Relaxed structures: Cu2P

The outermost plane of Cu on both faces of a (111) film of Cu2P was replaced by Pd, Ir or Au. The film has 12 atoms in its cell. They relaxed, at the in-plane lattice that an earlier step gave it.

A (111) film of Cu2P, about 12 Å thick, relaxed in PBEsol (VASP):
12
Lattice="3.8416 0 0 -1.9208 3.3269 0 0 0 23.9329" pbc="T T F"
Cu 0 0 6.912
P 0 2.218 7.196
Cu 1.921 1.109 8.082
Cu 0 2.218 9.556
P 1.921 1.109 10.44
Cu 0 0 11.155
Cu 1.921 1.109 12.778
P 0 0 13.493
Cu 0 2.218 14.377
Cu 0 0 15.851
P 0 2.218 16.737
Cu 1.921 1.109 17.021

A (111) film of Cu2P, about 12 Å thick, relaxed in r2SCAN (VASP):
12
Lattice="3.8416 0 0 -1.9208 3.3269 0 0 0 23.9329" pbc="T T F"
Cu 0 0 6.834
P 0 2.218 7.157
Cu 1.921 1.109 8.04
Cu 0 2.218 9.525
P 1.921 1.109 10.421
Cu 0 0 11.161
Cu 1.921 1.109 12.772
P 0 0 13.512
Cu 0 2.218 14.408
Cu 0 0 15.893
P 0 2.218 16.776
Cu 1.921 1.109 17.099

A (111) film of Cu2P, about 12 Å thick, with Pd for the outermost Cu, relaxed in PBEsol (VASP):
12
Lattice="3.8416 0 0 -1.9208 3.3269 0 0 0 23.1873" pbc="T T F"
Pd 0 0 6.187
P 0 2.218 6.907
Cu 1.921 1.109 7.715
Cu 0 2.218 9.223
P 1.921 1.109 10.055
Cu 0 0 10.786
Cu 1.921 1.109 12.401
P 0 0 13.132
Cu 0 2.218 13.965
Cu 0 0 15.472
P 0 2.218 16.28
Pd 1.921 1.109 17.001

A (111) film of Cu2P, about 12 Å thick, with Pd for the outermost Cu, relaxed in r2SCAN (VASP):
12
Lattice="3.8416 0 0 -1.9208 3.3269 0 0 0 23.1873" pbc="T T F"
Pd 0 0 6.107
P 0 2.218 6.865
Cu 1.921 1.109 7.692
Cu 0 2.218 9.188
P 1.921 1.109 10.041
Cu 0 0 10.787
Cu 1.921 1.109 12.4
P 0 0 13.147
Cu 0 2.218 13.999
Cu 0 0 15.496
P 0 2.218 16.322
Pd 1.921 1.109 17.081

A (111) film of Cu2P, about 12 Å thick, with Ir for the outermost Cu, relaxed in PBEsol (VASP):
12
Lattice="3.8416 0 0 -1.9208 3.3269 0 0 0 23.1873" pbc="T T F"
Ir 0 0 6.268
P 0 2.218 6.759
Cu 1.921 1.109 7.741
Cu 0 2.218 9.178
P 1.921 1.109 10.045
Cu 0 0 10.81
Cu 1.921 1.109 12.377
P 0 0 13.142
Cu 0 2.218 14.009
Cu 0 0 15.447
P 0 2.218 16.428
Ir 1.921 1.109 16.92

A (111) film of Cu2P, about 12 Å thick, with Ir for the outermost Cu, relaxed in r2SCAN (VASP):
12
Lattice="3.8416 0 0 -1.9208 3.3269 0 0 0 23.1873" pbc="T T F"
Ir 0 0 6.207
P 0 2.218 6.72
Cu 1.921 1.109 7.712
Cu 0 2.218 9.161
P 1.921 1.109 10.028
Cu 0 0 10.811
Cu 1.921 1.109 12.376
P 0 0 13.159
Cu 0 2.218 14.027
Cu 0 0 15.475
P 0 2.218 16.467
Ir 1.921 1.109 16.981

A (111) film of Cu2P, about 12 Å thick, with Au for the outermost Cu, relaxed in PBEsol (VASP):
12
Lattice="3.8416 0 0 -1.9208 3.3269 0 0 0 23.1873" pbc="T T F"
Au 0 0 6.048
P 0 2.218 6.836
Cu 1.921 1.109 7.773
Cu 0 2.218 9.183
P 1.921 1.109 10.061
Cu 0 0 10.78
Cu 1.921 1.109 12.407
P 0 0 13.127
Cu 0 2.218 14.004
Cu 0 0 15.415
P 0 2.218 16.351
Au 1.921 1.109 17.139

A (111) film of Cu2P, about 12 Å thick, with Au for the outermost Cu, relaxed in r2SCAN (VASP):
12
Lattice="3.8416 0 0 -1.9208 3.3269 0 0 0 23.1873" pbc="T T F"
Au 0 0 5.97
P 0 2.218 6.784
Cu 1.921 1.109 7.748
Cu 0 2.218 9.15
P 1.921 1.109 10.041
Cu 0 0 10.787
Cu 1.921 1.109 12.401
P 0 0 13.146
Cu 0 2.218 14.038
Cu 0 0 15.439
P 0 2.218 16.404
Au 1.921 1.109 17.217
